Relaxed structures: Ga4NAs2Sb

In Ga4NAs2Sb, every Sb atom was replaced by P or Bi. Each began in the structure of Ga4NAs2Sb, and the atoms and the lattice relaxed within its symmetry.

Ga4NAs2Sb (I-42m), relaxed in PBEsol:
{"group": "I-42m", "cell": {"a": 5.514, "c": 10.664}, "sites": [["As", "4d", 0, 0.5, 0.25], ["Ga", "8i", 0.2007, 0.2007, 0.3843], ["N", "2b", 0, 0, 0.5], ["Sb", "2a", 0, 0, 0]]}

Ga4NAs2Bi (I-42m), relaxed in PBEsol:
{"group": "I-42m", "cell": {"a": 5.58, "c": 10.669}, "sites": [["As", "4d", 0, 0.5, 0.25], ["Bi", "2a", 0, 0, 0], ["Ga", "8i", 0.1963, 0.1963, 0.3828], ["N", "2b", 0, 0, 0.5]]}

Ga4NAs2Bi (I-42m), relaxed in HSE06:
{"group": "I-42m", "cell": {"a": 5.586, "c": 10.725}, "sites": [["As", "4d", 0, 0.5, 0.25], ["Bi", "2a", 0, 0, 0], ["Ga", "8i", 0.197, 0.197, 0.3832], ["N", "2b", 0, 0, 0.5]]}
